Relaxed structures: LaCuAl2Ga

Biaxial strain was applied to LaCuAl2Ga in the (001) plane. Positive strain is tensile. Indices refer to the conventional cell of the ordered crystal (Fmm2). On the tetragonal axes of the simpler crystal in which Ga and Al aren't told apart, (001) is of the type {001}. The atoms and the rest of the lattice relaxed, so that the only stress is the imposed one.

LaCuAl2Ga (I4mm), relaxed in PBEsol (our DFT code):
{"group": "I4mm", "cell": {"a": 4.214, "c": 10.619}, "sites": [["Al", "4b", 0, 0.5, 0.2579], ["Cu", "2a", 0, 0, 0.3748], ["Ga", "2a", 0, 0, 0.6018], ["La", "2a", 0, 0, 0.0105]]}

LaCuAl2Ga (I4mm), relaxed in PBEsol+D3(BJ) (GPAW):
{"group": "I4mm", "cell": {"a": 4.168, "c": 10.536}, "sites": [["Al", "4b", 0, 0.5, 0.258], ["Cu", "2a", 0, 0, 0.3753], ["Ga", "2a", 0, 0, 0.6015], ["La", "2a", 0, 0, 0.0099]]}

LaCuAl2Ga (I4mm), relaxed in r2SCAN+SOC (our DFT code):
{"group": "I4mm", "cell": {"a": 4.24, "c": 10.727}, "sites": [["Al", "4b", 0, 0.5, 0.2576], ["Cu", "2a", 0, 0, 0.3747], ["Ga", "2a", 0, 0, 0.603], ["La", "2a", 0, 0, 0.01]]}

LaCuAl2Ga (I4mm), relaxed in rMS-RPBEl (VASP):
{"group": "I4mm", "cell": {"a": 4.253, "c": 10.727}, "sites": [["Al", "4b", 0, 0.5, 0.258], ["Cu", "2a", 0, 0, 0.3749], ["Ga", "2a", 0, 0, 0.6017], ["La", "2a", 0, 0, 0.0103]]}

LaCuAl2Ga (I4mm), relaxed in HSE06 (our DFT code):
{"group": "I4mm", "cell": {"a": 4.25, "c": 10.76}, "sites": [["Al", "4b", 0, 0.5, 0.2425], ["Cu", "2a", 0, 0, 0.625], ["Ga", "2a", 0, 0, 0.3967], ["La", "2a", 0, 0, 0.9903]]}

LaCuAl2Ga (I4mm), relaxed in LDA (CP2K):
{"group": "I4mm", "cell": {"a": 4.184, "c": 10.515}, "sites": [["Al", "4b", 0, 0.5, 0.2419], ["Cu", "2a", 0, 0, 0.6261], ["Ga", "2a", 0, 0, 0.3977], ["La", "2a", 0, 0, 0.9894]]}

LaCuAl2Ga (I4mm), -3% biaxial strain in the (001) plane, relaxed in r2SCAN (our DFT code):
{"group": "I4mm", "cell": {"a": 4.113, "c": 11.075}, "sites": [["Al", "4b", 0, 0.5, 0.2562], ["Cu", "2a", 0, 0, 0.3798], ["Ga", "2a", 0, 0, 0.6043], ["La", "2a", 0, 0, 0.0063]]}

LaCuAl2Ga (I4mm), -3% biaxial strain in the (001) plane, relaxed in PBEsol (our DFT code):
{"group": "I4mm", "cell": {"a": 4.088, "c": 10.967}, "sites": [["Al", "4b", 0, 0.5, 0.2565], ["Cu", "2a", 0, 0, 0.3804], ["Ga", "2a", 0, 0, 0.603], ["La", "2a", 0, 0, 0.0066]]}

LaCuAl2Ga (I4mm), -3% biaxial strain in the (001) plane, relaxed in PBEsol+D3(BJ) (GPAW):
{"group": "I4mm", "cell": {"a": 4.043, "c": 10.884}, "sites": [["Al", "4b", 0, 0.5, 0.2567], ["Cu", "2a", 0, 0, 0.3808], ["Ga", "2a", 0, 0, 0.6024], ["La", "2a", 0, 0, 0.0064]]}

LaCuAl2Ga (I4mm), -3% biaxial strain in the (001) plane, relaxed in r2SCAN+SOC (our DFT code):
{"group": "I4mm", "cell": {"a": 4.113, "c": 11.073}, "sites": [["Al", "4b", 0, 0.5, 0.2437], ["Cu", "2a", 0, 0, 0.6201], ["Ga", "2a", 0, 0, 0.3957], ["La", "2a", 0, 0, 0.9938]]}

LaCuAl2Ga (I4mm), -3% biaxial strain in the (001) plane, relaxed in rMS-RPBEl (VASP):
{"group": "I4mm", "cell": {"a": 4.125, "c": 11.046}, "sites": [["Al", "4b", 0, 0.5, 0.2567], ["Cu", "2a", 0, 0, 0.3798], ["Ga", "2a", 0, 0, 0.6025], ["La", "2a", 0, 0, 0.0072]]}

LaCuAl2Ga (I4mm), -3% biaxial strain in the (001) plane, relaxed in HSE06 (our DFT code):
{"group": "I4mm", "cell": {"a": 4.123, "c": 11.121}, "sites": [["Al", "4b", 0, 0.5, 0.2442], ["Cu", "2a", 0, 0, 0.6195], ["Ga", "2a", 0, 0, 0.3959], ["La", "2a", 0, 0, 0.9933]]}

LaCuAl2Ga (I4mm), -3% biaxial strain in the (001) plane, relaxed in LDA (CP2K):
{"group": "I4mm", "cell": {"a": 4.057, "c": 10.861}, "sites": [["Al", "4b", 0, 0.5, 0.2566], ["Cu", "2a", 0, 0, 0.3794], ["Ga", "2a", 0, 0, 0.6035], ["La", "2a", 0, 0, 0.0069]]}

LaCuAl2Ga (I4mm), -1.5% biaxial strain in the (001) plane, relaxed in r2SCAN (our DFT code):
{"group": "I4mm", "cell": {"a": 4.177, "c": 10.892}, "sites": [["Al", "4b", 0, 0.5, 0.2569], ["Cu", "2a", 0, 0, 0.3772], ["Ga", "2a", 0, 0, 0.6036], ["La", "2a", 0, 0, 0.0084]]}

LaCuAl2Ga (I4mm), -1.5% biaxial strain in the (001) plane, relaxed in PBEsol (our DFT code):
{"group": "I4mm", "cell": {"a": 4.151, "c": 10.787}, "sites": [["Al", "4b", 0, 0.5, 0.2572], ["Cu", "2a", 0, 0, 0.3775], ["Ga", "2a", 0, 0, 0.6023], ["La", "2a", 0, 0, 0.0088]]}

LaCuAl2Ga (I4mm), -1.5% biaxial strain in the (001) plane, relaxed in PBEsol+D3(BJ) (GPAW):
{"group": "I4mm", "cell": {"a": 4.105, "c": 10.707}, "sites": [["Al", "4b", 0, 0.5, 0.2573], ["Cu", "2a", 0, 0, 0.3781], ["Ga", "2a", 0, 0, 0.6018], ["La", "2a", 0, 0, 0.0084]]}

LaCuAl2Ga (I4mm), -1.5% biaxial strain in the (001) plane, relaxed in r2SCAN+SOC (our DFT code):
{"group": "I4mm", "cell": {"a": 4.177, "c": 10.891}, "sites": [["Al", "4b", 0, 0.5, 0.2569], ["Cu", "2a", 0, 0, 0.3772], ["Ga", "2a", 0, 0, 0.6036], ["La", "2a", 0, 0, 0.0083]]}

LaCuAl2Ga (I4mm), -1.5% biaxial strain in the (001) plane, relaxed in rMS-RPBEl (VASP):
{"group": "I4mm", "cell": {"a": 4.189, "c": 10.88}, "sites": [["Al", "4b", 0, 0.5, 0.2574], ["Cu", "2a", 0, 0, 0.377], ["Ga", "2a", 0, 0, 0.6022], ["La", "2a", 0, 0, 0.009]]}

LaCuAl2Ga (I4mm), -1.5% biaxial strain in the (001) plane, relaxed in HSE06 (our DFT code):
{"group": "I4mm", "cell": {"a": 4.187, "c": 10.942}, "sites": [["Al", "4b", 0, 0.5, 0.2566], ["Cu", "2a", 0, 0, 0.3778], ["Ga", "2a", 0, 0, 0.6035], ["La", "2a", 0, 0, 0.0084]]}

LaCuAl2Ga (I4mm), -1.5% biaxial strain in the (001) plane, relaxed in LDA (CP2K):
{"group": "I4mm", "cell": {"a": 4.12, "c": 10.683}, "sites": [["Al", "4b", 0, 0.5, 0.2573], ["Cu", "2a", 0, 0, 0.3766], ["Ga", "2a", 0, 0, 0.6028], ["La", "2a", 0, 0, 0.0089]]}

LaCuAl2Ga (I4mm), +1.5% biaxial strain in the (001) plane, relaxed in r2SCAN (our DFT code):
{"group": "I4mm", "cell": {"a": 4.304, "c": 10.574}, "sites": [["Al", "4b", 0, 0.5, 0.2583], ["Cu", "2a", 0, 0, 0.3722], ["Ga", "2a", 0, 0, 0.6027], ["La", "2a", 0, 0, 0.0114]]}

LaCuAl2Ga (I4mm), +1.5% biaxial strain in the (001) plane, relaxed in PBEsol (our DFT code):
{"group": "I4mm", "cell": {"a": 4.277, "c": 10.464}, "sites": [["Al", "4b", 0, 0.5, 0.2586], ["Cu", "2a", 0, 0, 0.3723], ["Ga", "2a", 0, 0, 0.6017], ["La", "2a", 0, 0, 0.0117]]}

LaCuAl2Ga (I4mm), +1.5% biaxial strain in the (001) plane, relaxed in PBEsol+D3(BJ) (GPAW):
{"group": "I4mm", "cell": {"a": 4.231, "c": 10.38}, "sites": [["Al", "4b", 0, 0.5, 0.2412], ["Cu", "2a", 0, 0, 0.6272], ["Ga", "2a", 0, 0, 0.3985], ["La", "2a", 0, 0, 0.9889]]}

LaCuAl2Ga (I4mm), +1.5% biaxial strain in the (001) plane, relaxed in r2SCAN+SOC (our DFT code):
{"group": "I4mm", "cell": {"a": 4.304, "c": 10.574}, "sites": [["Al", "4b", 0, 0.5, 0.2583], ["Cu", "2a", 0, 0, 0.3723], ["Ga", "2a", 0, 0, 0.6028], ["La", "2a", 0, 0, 0.0113]]}

LaCuAl2Ga (I4mm), +1.5% biaxial strain in the (001) plane, relaxed in rMS-RPBEl (VASP):
{"group": "I4mm", "cell": {"a": 4.317, "c": 10.572}, "sites": [["Al", "4b", 0, 0.5, 0.2588], ["Cu", "2a", 0, 0, 0.3722], ["Ga", "2a", 0, 0, 0.6011], ["La", "2a", 0, 0, 0.012]]}

LaCuAl2Ga (I4mm), +1.5% biaxial strain in the (001) plane, relaxed in HSE06 (our DFT code):
{"group": "I4mm", "cell": {"a": 4.314, "c": 10.634}, "sites": [["Al", "4b", 0, 0.5, 0.2582], ["Cu", "2a", 0, 0, 0.3728], ["Ga", "2a", 0, 0, 0.603], ["La", "2a", 0, 0, 0.0106]]}

LaCuAl2Ga (I4mm), +1.5% biaxial strain in the (001) plane, relaxed in LDA (CP2K):
{"group": "I4mm", "cell": {"a": 4.245, "c": 10.367}, "sites": [["Al", "4b", 0, 0.5, 0.2588], ["Cu", "2a", 0, 0, 0.3714], ["Ga", "2a", 0, 0, 0.6021], ["La", "2a", 0, 0, 0.0118]]}

LaCuAl2Ga (I4mm), +3% biaxial strain in the (001) plane, relaxed in r2SCAN (our DFT code):
{"group": "I4mm", "cell": {"a": 4.368, "c": 10.439}, "sites": [["Al", "4b", 0, 0.5, 0.2589], ["Cu", "2a", 0, 0, 0.3701], ["Ga", "2a", 0, 0, 0.6028], ["La", "2a", 0, 0, 0.0122]]}

LaCuAl2Ga (I4mm), +3% biaxial strain in the (001) plane, relaxed in PBEsol (our DFT code):
{"group": "I4mm", "cell": {"a": 4.341, "c": 10.322}, "sites": [["Al", "4b", 0, 0.5, 0.2407], ["Cu", "2a", 0, 0, 0.63], ["Ga", "2a", 0, 0, 0.3981], ["La", "2a", 0, 0, 0.9876]]}

LaCuAl2Ga (I4mm), +3% biaxial strain in the (001) plane, relaxed in PBEsol+D3(BJ) (GPAW):
{"group": "I4mm", "cell": {"a": 4.293, "c": 10.234}, "sites": [["Al", "4b", 0, 0.5, 0.2595], ["Cu", "2a", 0, 0, 0.3704], ["Ga", "2a", 0, 0, 0.6018], ["La", "2a", 0, 0, 0.0118]]}

LaCuAl2Ga (I4mm), +3% biaxial strain in the (001) plane, relaxed in r2SCAN+SOC (our DFT code):
{"group": "I4mm", "cell": {"a": 4.368, "c": 10.439}, "sites": [["Al", "4b", 0, 0.5, 0.2411], ["Cu", "2a", 0, 0, 0.6298], ["Ga", "2a", 0, 0, 0.3972], ["La", "2a", 0, 0, 0.9879]]}

LaCuAl2Ga (I4mm), +3% biaxial strain in the (001) plane, relaxed in rMS-RPBEl (VASP):
{"group": "I4mm", "cell": {"a": 4.381, "c": 10.424}, "sites": [["Al", "4b", 0, 0.5, 0.2596], ["Cu", "2a", 0, 0, 0.3695], ["Ga", "2a", 0, 0, 0.6017], ["La", "2a", 0, 0, 0.0126]]}

LaCuAl2Ga (I4mm), +3% biaxial strain in the (001) plane, relaxed in HSE06 (our DFT code):
{"group": "I4mm", "cell": {"a": 4.378, "c": 10.49}, "sites": [["Al", "4b", 0, 0.5, 0.259], ["Cu", "2a", 0, 0, 0.3703], ["Ga", "2a", 0, 0, 0.603], ["La", "2a", 0, 0, 0.0115]]}

LaCuAl2Ga (I4mm), +3% biaxial strain in the (001) plane, relaxed in LDA (CP2K):
{"group": "I4mm", "cell": {"a": 4.308, "c": 10.228}, "sites": [["Al", "4b", 0, 0.5, 0.2595], ["Cu", "2a", 0, 0, 0.3692], ["Ga", "2a", 0, 0, 0.6023], ["La", "2a", 0, 0, 0.0124]]}

LaCuAl2Ga (I4mm), +3% biaxial strain in the (001) plane, other dimensions held, relaxed in r2SCAN (our DFT code):
{"group": "I4mm", "cell": {"a": 4.368, "c": 10.725}, "sites": [["Al", "4b", 0, 0.5, 0.2586], ["Cu", "2a", 0, 0, 0.3713], ["Ga", "2a", 0, 0, 0.6021], ["La", "2a", 0, 0, 0.0124]]}

LaCuAl2Ga (I4mm), +3% biaxial strain in the (001) plane, other dimensions held, relaxed in PBEsol (our DFT code):
{"group": "I4mm", "cell": {"a": 4.341, "c": 10.62}, "sites": [["Al", "4b", 0, 0.5, 0.241], ["Cu", "2a", 0, 0, 0.6285], ["Ga", "2a", 0, 0, 0.399], ["La", "2a", 0, 0, 0.9875]]}

LaCuAl2Ga (I4mm), +3% biaxial strain in the (001) plane, other dimensions held, relaxed in PBEsol+D3(BJ) (GPAW):
{"group": "I4mm", "cell": {"a": 4.293, "c": 10.536}, "sites": [["Al", "4b", 0, 0.5, 0.259], ["Cu", "2a", 0, 0, 0.3722], ["Ga", "2a", 0, 0, 0.6009], ["La", "2a", 0, 0, 0.0117]]}

LaCuAl2Ga (I4mm), +3% biaxial strain in the (001) plane, other dimensions held, relaxed in r2SCAN+SOC (our DFT code):
{"group": "I4mm", "cell": {"a": 4.368, "c": 10.724}, "sites": [["Al", "4b", 0, 0.5, 0.2414], ["Cu", "2a", 0, 0, 0.6286], ["Ga", "2a", 0, 0, 0.3978], ["La", "2a", 0, 0, 0.9878]]}

LaCuAl2Ga (I4mm), +3% biaxial strain in the (001) plane, other dimensions held, relaxed in rMS-RPBEl (VASP):
{"group": "I4mm", "cell": {"a": 4.381, "c": 10.728}, "sites": [["Al", "4b", 0, 0.5, 0.259], ["Cu", "2a", 0, 0, 0.3713], ["Ga", "2a", 0, 0, 0.6013], ["La", "2a", 0, 0, 0.0123]]}

LaCuAl2Ga (I4mm), +3% biaxial strain in the (001) plane, other dimensions held, relaxed in HSE06 (our DFT code):
{"group": "I4mm", "cell": {"a": 4.378, "c": 10.757}, "sites": [["Al", "4b", 0, 0.5, 0.2585], ["Cu", "2a", 0, 0, 0.3719], ["Ga", "2a", 0, 0, 0.6026], ["La", "2a", 0, 0, 0.0113]]}

LaCuAl2Ga (I4mm), +3% biaxial strain in the (001) plane, other dimensions held, relaxed in LDA (CP2K):
{"group": "I4mm", "cell": {"a": 4.308, "c": 10.521}, "sites": [["Al", "4b", 0, 0.5, 0.2592], ["Cu", "2a", 0, 0, 0.3706], ["Ga", "2a", 0, 0, 0.6012], ["La", "2a", 0, 0, 0.0126]]}
